Relaxed structures: Mn2SSe

A uniaxial stress strained Mn2SSe along [001]. Positive strain is tensile. Indices refer to the conventional cell of the ordered crystal (C2/m). On the cubic axes of the simpler crystal in which S and Se aren't told apart, [001] is of the type <211>. The atoms and the rest of the lattice relaxed, so that the only stress is the imposed one.

Mn2SSe (C2/m), spin-polarized, relaxed in PBEsol (VASP):
{"group": "C2/m", "cell": {"a": 6.295, "b": 3.658, "c": 6.343, "beta": 109.75}, "sites": [["Mn", "4i", 0.2403, 0, 0.7323], ["S", "2d", 0, 0.5, 0.5], ["Se", "2a", 0, 0, 0]]}

Mn2SSe (C2/m), -0.8% uniaxial strain along [001], spin-polarized, relaxed in PBEsol (VASP):
{"group": "C2/m", "cell": {"a": 6.31, "b": 3.663, "c": 6.292, "beta": 109.67}, "sites": [["Mn", "4i", 0.2403, 0, 0.732], ["S", "2d", 0, 0.5, 0.5], ["Se", "2a", 0, 0, 0]]}

Mn2SSe (C2/m), +0.8% uniaxial strain along [001], spin-polarized, relaxed in PBEsol (VASP):
{"group": "C2/m", "cell": {"a": 6.28, "b": 3.652, "c": 6.393, "beta": 109.83}, "sites": [["Mn", "4i", 0.2404, 0, 0.7326], ["S", "2d", 0, 0.5, 0.5], ["Se", "2a", 0, 0, 0]]}

Mn2SSe (C2/m), +1.6% uniaxial strain along [001], spin-polarized, relaxed in PBEsol (VASP):
{"group": "C2/m", "cell": {"a": 6.266, "b": 3.646, "c": 6.444, "beta": 109.94}, "sites": [["Mn", "4i", 0.2403, 0, 0.7329], ["S", "2d", 0, 0.5, 0.5], ["Se", "2a", 0, 0, 0]]}

Mn2SSe (C2/m), +1.6% uniaxial strain along [001], other dimensions held, spin-polarized, relaxed in PBEsol (VASP):
{"group": "C2/m", "cell": {"a": 6.306, "b": 3.657, "c": 6.444, "beta": 110.03}, "sites": [["Mn", "4i", 0.2403, 0, 0.7331], ["S", "2d", 0, 0.5, 0.5], ["Se", "2a", 0, 0, 0]]}
